Cubic MnFeNi6 from first principles

The starting structure is that of Ni3Fe (Pm-3m), with 1/2 of the Fe replaced by Mn in one ordered arrangement.

Method
Structure relaxed by PBEsol in the program GPAW. Relaxed separately: the machine-learned potential PET-OMat-S.

Computing times, on virtual CPUs of a shared server
Method | k-points | One run
PBEsol (GPAW) | 10×10×10 | 7.2 min on 8 CPUs
PET-OMat-S | n/a | under 1 s on 1 CPU
One run is the wall time to compute the 8-atom cell from scratch, at fixed geometry with those k-points, plus any analysis of its bands, orbitals and charges, which differs between methods.

The density of states is a broadened average over interpolated bands, and can be 20% or more from the value at the Fermi level itself. The formation energy's elemental references include antiferromagnetic fcc Mn. Bulk MnFeNi6 was computed with parallel spins. At its relaxed geometry under PBEsol, one antiparallel start ends about 60 meV per magnetic atom higher, and no other order was tried.

Properties
Property | Method and value
Formation energy (eV/atom) | PBEsol gives −0.089, PET-OMat-S gives −0.108
Spin moment per atom (μB) | PBEsol gives 1.22
Volume per atom (Å³) | PBEsol gives 10.78, PET-OMat-S gives 11.15
Bulk modulus (GPa) | PET-OMat-S gives 185
Density of states at E_F (states/eV per atom) | PBEsol gives 0.79

It has no band gap in PBEsol, and the states at the Fermi level are mainly Ni d.

Stability
At 0 K, PET-OMat-S finds no imaginary vibration in a supercell of 64 atoms.

Structure
data_MnFeNi6
_symmetry_space_group_name_H-M 'Fm-3m'
_symmetry_Int_Tables_number 225
_cell_length_a 7.013
_cell_length_b 7.013
_cell_length_c 7.013
_cell_angle_alpha 90
_cell_angle_beta 90
_cell_angle_gamma 90
loop_
_atom_site_label
_atom_site_fract_x
_atom_site_fract_y
_atom_site_fract_z
Mn1 0 0 0
Fe1 0 0 0.5
Ni1 0 0.25 0.25